Relaxed structures: MgSn3

In MgSn3, one Sn atom in 24 (site 2 of 2) was replaced by Ga, In or Bi. All runs used one cell of 32 atoms, in which the atoms and the lattice relaxed.

MgSn3 (I4/mmm), relaxed in PBEsol:
{"group": "I4/mmm", "cell": {"a": 4.58, "c": 9.539}, "sites": [["Mg", "2a", 0, 0, 0], ["Sn", "2b", 0, 0, 0.5], ["Sn", "4d", 0, 0.5, 0.25]]}

MgSn3 (I4/mmm), relaxed in HSEsol:
{"group": "I4/mmm", "cell": {"a": 4.567, "c": 9.524}, "sites": [["Mg", "2a", 0, 0, 0], ["Sn", "2b", 0, 0, 0.5], ["Sn", "4d", 0, 0.5, 0.25]]}

MgSn3 (I4/mmm), relaxed in HSE06:
{"group": "I4/mmm", "cell": {"a": 4.611, "c": 9.621}, "sites": [["Mg", "2a", 0, 0, 0], ["Sn", "2b", 0, 0, 0.5], ["Sn", "4d", 0, 0.5, 0.25]]}

Ga substituting for Sn (site 2 of 2) in MgSn3 (I4/mmm), 1 in 24, relaxed in PBEsol:
{"group": "I-4m2", "cell": {"a": 9.072, "c": 19.26}, "sites": [["Ga", "2d", 0, 0.5, 0.75], ["Mg", "8i", 0, 0.2459, 0.3746], ["Mg", "8i", 0, 0.2502, 0.874], ["Sn", "2a", 0, 0, 0], ["Sn", "2b", 0, 0, 0.5], ["Sn", "2c", 0, 0.5, 0.25], ["Sn", "4e", 0, 0, 0.2488], ["Sn", "4f", 0, 0.5, 0.5013], ["Sn", "8g", 0.2497, 0.2497, 0.5], ["Sn", "8h", 0.2439, 0.2561, 0.75], ["Sn", "8i", 0, 0.2519, 0.1254], ["Sn", "8i", 0, 0.2562, 0.6275]]}

Ga substituting for Sn (site 2 of 2) in MgSn3 (I4/mmm), 1 in 24, relaxed in r2SCAN:
{"group": "I-4m2", "cell": {"a": 9.108, "c": 19.493}, "sites": [["Ga", "2d", 0, 0.5, 0.75], ["Mg", "8i", 0, 0.2364, 0.3747], ["Mg", "8i", 0, 0.2426, 0.8753], ["Sn", "2a", 0, 0, 0], ["Sn", "2b", 0, 0, 0.5], ["Sn", "2c", 0, 0.5, 0.25], ["Sn", "4e", 0, 0, 0.2452], ["Sn", "4f", 0, 0.5, 0.504], ["Sn", "8g", 0.2491, 0.2491, 0.5], ["Sn", "8h", 0.245, 0.255, 0.75], ["Sn", "8i", 0, 0.2598, 0.1243], ["Sn", "8i", 0, 0.2639, 0.6301]]}

Ga substituting for Sn (site 2 of 2) in MgSn3 (I4/mmm), 1 in 24, relaxed in HSE06:
{"group": "I-4m2", "cell": {"a": 9.119, "c": 19.508}, "sites": [["Ga", "2d", 0, 0.5, 0.75], ["Mg", "8i", 0, 0.244, 0.3747], ["Mg", "8i", 0, 0.2485, 0.8743], ["Sn", "2a", 0, 0, 0], ["Sn", "2b", 0, 0, 0.5], ["Sn", "2c", 0, 0.5, 0.25], ["Sn", "4e", 0, 0, 0.2463], ["Sn", "4f", 0, 0.5, 0.504], ["Sn", "8g", 0.2496, 0.2496, 0.5], ["Sn", "8h", 0.2447, 0.2553, 0.75], ["Sn", "8i", 0, 0.2542, 0.1246], ["Sn", "8i", 0, 0.2567, 0.6285]]}

In substituting for Sn (site 2 of 2) in MgSn3 (I4/mmm), 1 in 24, relaxed in PBEsol:
{"group": "I-4m2", "cell": {"a": 9.114, "c": 19.259}, "sites": [["In", "2d", 0, 0.5, 0.75], ["Mg", "8i", 0, 0.2479, 0.3749], ["Mg", "8i", 0, 0.2486, 0.8751], ["Sn", "2a", 0, 0, 0], ["Sn", "2b", 0, 0, 0.5], ["Sn", "2c", 0, 0.5, 0.25], ["Sn", "4e", 0, 0, 0.2484], ["Sn", "4f", 0, 0.5, 0.5021], ["Sn", "8g", 0.2499, 0.2499, 0.5], ["Sn", "8h", 0.249, 0.251, 0.75], ["Sn", "8i", 0, 0.2514, 0.626], ["Sn", "8i", 0, 0.2516, 0.1248]]}

In substituting for Sn (site 2 of 2) in MgSn3 (I4/mmm), 1 in 24, relaxed in r2SCAN:
{"group": "I-4m2", "cell": {"a": 9.149, "c": 19.491}, "sites": [["In", "2d", 0, 0.5, 0.75], ["Mg", "8i", 0, 0.245, 0.3751], ["Mg", "8i", 0, 0.2462, 0.8757], ["Sn", "2a", 0, 0, 0], ["Sn", "2b", 0, 0, 0.5], ["Sn", "2c", 0, 0.5, 0.25], ["Sn", "4e", 0, 0, 0.2455], ["Sn", "4f", 0, 0.5, 0.5047], ["Sn", "8g", 0.2494, 0.2494, 0.5], ["Sn", "8h", 0.2491, 0.2509, 0.75], ["Sn", "8i", 0, 0.2533, 0.6274], ["Sn", "8i", 0, 0.2545, 0.1243]]}

In substituting for Sn (site 2 of 2) in MgSn3 (I4/mmm), 1 in 24, relaxed in HSE06:
{"group": "I-4m2", "cell": {"a": 9.169, "c": 19.463}, "sites": [["In", "2d", 0, 0.5, 0.75], ["Mg", "8i", 0, 0.2478, 0.3751], ["Mg", "8i", 0, 0.2482, 0.8754], ["Sn", "2a", 0, 0, 0], ["Sn", "2b", 0, 0, 0.5], ["Sn", "2c", 0, 0.5, 0.25], ["Sn", "4e", 0, 0, 0.247], ["Sn", "4f", 0, 0.5, 0.5039], ["Sn", "8g", 0.2497, 0.2497, 0.5], ["Sn", "8h", 0.2491, 0.2509, 0.75], ["Sn", "8i", 0, 0.2509, 0.6267], ["Sn", "8i", 0, 0.2519, 0.1246]]}

Bi substituting for Sn (site 2 of 2) in MgSn3 (I4/mmm), 1 in 24, relaxed in PBEsol:
{"group": "I-4m2", "cell": {"a": 9.236, "c": 18.878}, "sites": [["Bi", "2d", 0, 0.5, 0.75], ["Mg", "8i", 0, 0.2497, 0.8755], ["Mg", "8i", 0, 0.2539, 0.3753], ["Sn", "2a", 0, 0, 0], ["Sn", "2b", 0, 0, 0.5], ["Sn", "2c", 0, 0.5, 0.25], ["Sn", "4e", 0, 0, 0.2501], ["Sn", "4f", 0, 0.5, 0.5], ["Sn", "8g", 0.2495, 0.2495, 0], ["Sn", "8h", 0.2461, 0.2539, 0.25], ["Sn", "8i", 0, 0.2439, 0.6237], ["Sn", "8i", 0, 0.2485, 0.1249]]}

Bi substituting for Sn (site 2 of 2) in MgSn3 (I4/mmm), 1 in 24, relaxed in r2SCAN:
{"group": "I-4m2", "cell": {"a": 9.287, "c": 19.066}, "sites": [["Bi", "2d", 0, 0.5, 0.75], ["Mg", "8i", 0, 0.2513, 0.8755], ["Mg", "8i", 0, 0.2559, 0.3751], ["Sn", "2a", 0, 0, 0], ["Sn", "2b", 0, 0, 0.5], ["Sn", "2c", 0, 0.5, 0.25], ["Sn", "4e", 0, 0, 0.2507], ["Sn", "4f", 0, 0.5, 0.0005], ["Sn", "8g", 0.249, 0.249, 0], ["Sn", "8h", 0.2457, 0.2543, 0.25], ["Sn", "8i", 0, 0.2417, 0.6231], ["Sn", "8i", 0, 0.2468, 0.1251]]}

Bi substituting for Sn (site 2 of 2) in MgSn3 (I4/mmm), 1 in 24, relaxed in HSEsol:
{"group": "I-4m2", "cell": {"a": 9.213, "c": 18.834}, "sites": [["Bi", "2d", 0, 0.5, 0.75], ["Mg", "8i", 0, 0.2512, 0.8753], ["Mg", "8i", 0, 0.2552, 0.3752], ["Sn", "2a", 0, 0, 0], ["Sn", "2b", 0, 0, 0.5], ["Sn", "2c", 0, 0.5, 0.25], ["Sn", "4e", 0, 0, 0.2502], ["Sn", "4f", 0, 0.5, 0.0002], ["Sn", "8g", 0.2492, 0.2492, 0], ["Sn", "8h", 0.2458, 0.2542, 0.25], ["Sn", "8i", 0, 0.2425, 0.6234], ["Sn", "8i", 0, 0.2474, 0.125]]}

Bi substituting for Sn (site 2 of 2) in MgSn3 (I4/mmm), 1 in 24, relaxed in HSE06:
{"group": "I-4m2", "cell": {"a": 9.302, "c": 19.024}, "sites": [["Bi", "2d", 0, 0.5, 0.75], ["Mg", "8i", 0, 0.2511, 0.8752], ["Mg", "8i", 0, 0.2553, 0.3752], ["Sn", "2a", 0, 0, 0], ["Sn", "2b", 0, 0, 0.5], ["Sn", "2c", 0, 0.5, 0.25], ["Sn", "4e", 0, 0, 0.2504], ["Sn", "4f", 0, 0.5, 0.0003], ["Sn", "8g", 0.2492, 0.2492, 0], ["Sn", "8h", 0.2458, 0.2542, 0.25], ["Sn", "8i", 0, 0.2426, 0.6235], ["Sn", "8i", 0, 0.2474, 0.125]]}
